Relaxed structures: SrCuCrS3

One point defect at a time was put into SrCuCrS3: Sr vacancy; Cu interstitial. The perfect cell has 24 atoms. Its lattice was held, and the atoms relaxed.

SrCuCrS3 (P21/m), spin-polarized, relaxed in PBEsol:
{"group": "P2_1/m", "cell": {"a": 7.328, "b": 3.701, "c": 8.424, "beta": 107.25}, "sites": [["Cr", "2e", 0.3255, 0.75, 0.8476], ["Cu", "2e", 0.0868, 0.25, 0.5958], ["S", "2e", 0.1153, 0.25, 0.8711], ["S", "2e", 0.2517, 0.75, 0.5466], ["S", "2e", 0.4589, 0.75, 0.1397], ["Sr", "2e", 0.2175, 0.25, 0.2593]]}

SrCuCrS3 (P21/m), spin-polarized, relaxed in r2SCAN+rVV10:
{"group": "P2_1/m", "cell": {"a": 7.481, "b": 3.732, "c": 8.456, "beta": 106.82}, "sites": [["Cr", "2e", 0.3279, 0.75, 0.8481], ["Cu", "2e", 0.0838, 0.25, 0.5924], ["S", "2e", 0.117, 0.25, 0.8693], ["S", "2e", 0.2485, 0.75, 0.5448], ["S", "2e", 0.4568, 0.75, 0.1427], ["Sr", "2e", 0.2136, 0.25, 0.2576]]}

A neutral Sr vacancy in SrCuCrS3 (P21/m), 24-atom cell, spin-polarized, relaxed in r2SCAN:
23
Lattice="0 -7.4884 0 7.5664 -3.7442 0.0088 -2.4414 3.7442 8.1085" pbc="T T T"
S 6.301 -6.514 1.057
S 6.301 -2.847 1.057
Cr 4.703 -8.424 1.188
S 3.11 -6.563 1.168
Cr 4.685 -4.68 1.237
S 3.11 -2.797 1.168
Sr 0.974 -0.936 1.963
Cu 5.978 -6.559 3.299
Cu 5.978 -2.801 3.299
S 4.679 -8.424 3.706
S 4.686 -4.68 3.739
S 0.489 -2.779 4.431
S 0.489 0.907 4.431
Cu -0.703 -4.68 4.704
Cu -0.806 -0.936 4.845
Sr 4.144 -6.553 6.126
Sr 4.144 -2.808 6.126
S 1.98 -4.68 6.92
Cr 0.374 -2.782 6.905
Cr 0.374 0.91 6.905
S -1.235 -4.68 7.001
S 1.973 -0.936 6.955
S -1.241 -0.936 7.074

A neutral Sr vacancy in SrCuCrS3 (P21/m), 24-atom cell, spin-polarized, relaxed in PBEsol:
23
Lattice="0 -7.4017 0 7.3273 -3.7008 -0.0575 -2.4353 3.7008 8.0644" pbc="T T T"
S 6.155 -6.444 0.976
S 6.155 -2.808 0.976
S 3.042 -6.478 1.097
S 3.042 -2.774 1.097
Cr 4.604 -8.327 1.16
Cr 4.59 -4.626 1.21
Sr 0.998 -0.925 2.032
Cu 5.781 -6.483 3.176
Cu 5.781 -2.769 3.176
S 4.458 -8.327 3.598
S 4.46 -4.626 3.621
S 0.491 -2.761 4.441
S 0.491 0.911 4.441
Cu -0.758 -4.626 4.773
Cu -0.821 -0.925 4.845
Sr 3.886 -6.475 5.939
Sr 3.886 -2.777 5.939
Cr 0.248 -2.75 6.827
Cr 0.248 0.899 6.827
S 1.817 -4.626 6.9
S 1.815 -0.925 6.928
S -1.31 -0.925 7.032
S -1.317 2.776 6.989

A neutral Sr vacancy in SrCuCrS3 (P21/m), 24-atom cell, spin-polarized, relaxed in r2SCAN+rVV10:
23
Lattice="0 -7.4632 0 7.4815 -3.7316 -0.0111 -2.4353 3.7316 8.0978" pbc="T T T"
S 6.254 -6.501 1.034
S 6.254 -2.828 1.034
Cr 4.657 -8.396 1.181
S 3.066 -6.53 1.162
Cr 4.645 -4.665 1.226
S 3.066 -2.799 1.162
Sr 0.973 -0.933 1.981
Cu 5.912 -6.542 3.266
Cu 5.912 -2.787 3.266
S 4.598 -8.396 3.681
S 4.614 -4.665 3.711
S 0.499 -2.774 4.426
S 0.499 0.909 4.426
Cu -0.707 -4.665 4.717
Cu -0.802 -0.933 4.84
Sr 4.057 -6.531 6.068
Sr 4.057 -2.798 6.068
S 1.933 -4.665 6.911
Cr 0.337 -2.773 6.893
S 1.932 -0.933 6.943
Cr 0.337 0.907 6.893
S -1.266 2.799 6.995
S -1.269 -0.933 7.059

A neutral Cu interstitial in SrCuCrS3 (P21/m), 24-atom cell, spin-polarized, relaxed in r2SCAN:
25
Lattice="0 -7.4884 0 7.5664 -3.7442 0.0088 -2.4414 3.7442 8.1085" pbc="T T T"
S 6.311 -10.254 1.122
S 3.087 -6.569 1.141
S 6.311 -6.595 1.122
S 3.087 -2.792 1.141
Cr 4.656 -8.424 1.234
Cr 4.687 -4.68 1.273
Sr 0.849 -0.936 1.842
Sr 0.994 -4.68 2.031
Cu 5.85 -6.571 3.358
Cu 5.85 -2.79 3.358
S 4.444 -8.424 3.745
S 4.555 -4.68 3.777
S 0.577 -2.77 4.341
S 0.577 0.898 4.341
Cu 2.263 -0.936 4.594
Cu -0.759 -4.68 4.777
Cu -0.851 -0.936 4.781
Sr 4.25 -6.507 6.185
Sr 4.25 -2.853 6.185
S 2.066 -4.68 6.946
Cr 0.469 -2.845 6.861
S 2.093 -0.936 6.891
Cr 0.469 0.973 6.861
S -1.226 -4.68 6.987
S -1.148 -0.936 7.05

A neutral Cu interstitial in SrCuCrS3 (P21/m), 24-atom cell, spin-polarized, relaxed in PBEsol:
25
Lattice="0 -7.4017 0 7.3273 -3.7008 -0.0575 -2.4353 3.7008 8.0644" pbc="T T T"
S 6.114 -10.142 1.033
S 6.114 -6.512 1.033
S 2.996 -6.475 1.077
S 2.996 -2.777 1.077
Cr 4.508 -8.327 1.188
Cr 4.55 -4.626 1.22
Sr 0.843 -0.925 1.832
Sr 0.96 -4.626 2.033
Cu 5.621 -6.486 3.239
Cu 5.621 -2.766 3.239
S 4.336 -4.626 3.647
S 4.25 -8.327 3.67
S 0.56 -2.753 4.325
S 0.56 0.903 4.325
Cu 2.105 -0.925 4.565
Cu -0.799 -4.626 4.767
Cu -0.832 -0.925 4.763
Sr 4.045 -6.435 6.083
Sr 4.045 -2.817 6.083
Cr 0.38 -2.778 6.8
Cr 0.38 0.927 6.8
S 1.91 -4.626 6.905
S 1.93 -0.925 6.888
S -1.206 -4.626 6.966
S -1.182 -0.925 7.004

A neutral Cu interstitial in SrCuCrS3 (P21/m), 24-atom cell, spin-polarized, relaxed in r2SCAN+rVV10:
25
Lattice="0 -7.4632 0 7.4815 -3.7316 -0.0111 -2.4353 3.7316 8.0978" pbc="T T T"
S 6.258 -10.219 1.095
S 6.258 -6.573 1.095
S 3.051 -6.546 1.13
S 3.051 -2.783 1.13
Cr 4.613 -8.396 1.217
Cr 4.641 -4.665 1.258
Sr 0.848 -0.933 1.845
Sr 0.993 -4.665 2.048
Cu 5.777 -6.532 3.324
Cu 5.777 -2.797 3.324
S 4.386 -8.396 3.717
S 4.463 -4.665 3.758
S 0.57 -2.768 4.339
S 0.57 0.903 4.339
Cu 2.216 -0.933 4.577
Cu -0.804 -4.665 4.765
Cu -0.848 -0.933 4.782
Sr 4.176 -6.484 6.147
Sr 4.176 -2.845 6.147
Cr 0.439 -2.831 6.846
Cr 0.439 0.965 6.846
S 2.023 -4.665 6.925
S 2.052 -0.933 6.876
S -1.234 -4.665 6.981
S -1.164 -0.933 7.047
